Relaxed structures: Cu2AgSn

Shear strain was applied to Cu2AgSn between [110] and [001]. The strain is the decrease of the right angle between them, in hundredths of a radian. Only the atoms relaxed in the strained cells.

Cu2AgSn (Fm-3m), unstable to distortion according to a learned potential, relaxed in r2SCAN (VASP):
{"group": "Fm-3m", "cell": {"a": 6.304}, "sites": [["Ag", "4b", 0, 0, 0.5], ["Cu", "8c", 0.25, 0.25, 0.25], ["Sn", "4a", 0, 0, 0]]}

Cu2AgSn (Fm-3m), +1.5% shear strain between [110] and [001], relaxed in r2SCAN (VASP):
{"group": "C2/m", "cell": {"a": 7.667, "b": 4.458, "c": 4.458, "beta": 124.69}, "sites": [["Ag", "2d", 0, 0.5, 0.5], ["Cu", "4i", 0.25, 0.5, 0.2495], ["Sn", "2a", 0, 0, 0]]}

Cu2AgSn (Fm-3m), +1.5% shear strain between [110] and [001], relaxed in PBEsol (VASP):
{"group": "C2/m", "cell": {"a": 7.611, "b": 4.425, "c": 4.426, "beta": 124.69}, "sites": [["Ag", "2d", 0, 0.5, 0.5], ["Cu", "4i", 0.25, 0.5, 0.2496], ["Sn", "2a", 0, 0, 0]]}

Cu2AgSn (Fm-3m), +3% shear strain between [110] and [001], relaxed in r2SCAN (VASP):
{"group": "C2/m", "cell": {"a": 7.612, "b": 4.458, "c": 4.458, "beta": 124.11}, "sites": [["Ag", "2d", 0, 0.5, 0.5], ["Cu", "4i", 0.2498, 0.5, 0.2487], ["Sn", "2a", 0, 0, 0]]}

Cu2AgSn (Fm-3m), +3% shear strain between [110] and [001], relaxed in PBEsol (VASP):
{"group": "C2/m", "cell": {"a": 7.557, "b": 4.425, "c": 4.426, "beta": 124.11}, "sites": [["Ag", "2d", 0, 0.5, 0.5], ["Cu", "4i", 0.2499, 0.5, 0.2489], ["Sn", "2a", 0, 0, 0]]}

Cu2AgSn (Fm-3m), +4.5% shear strain between [110] and [001], relaxed in r2SCAN (VASP):
{"group": "C2/m", "cell": {"a": 7.558, "b": 4.458, "c": 4.459, "beta": 123.54}, "sites": [["Ag", "2d", 0, 0.5, 0.5], ["Cu", "4i", 0.2496, 0.5, 0.2477], ["Sn", "2a", 0, 0, 0]]}

Cu2AgSn (Fm-3m), +4.5% shear strain between [110] and [001], relaxed in PBEsol (VASP):
{"group": "C2/m", "cell": {"a": 7.503, "b": 4.425, "c": 4.427, "beta": 123.54}, "sites": [["Ag", "2d", 0, 0.5, 0.5], ["Cu", "4i", 0.2497, 0.5, 0.248], ["Sn", "2a", 0, 0, 0]]}
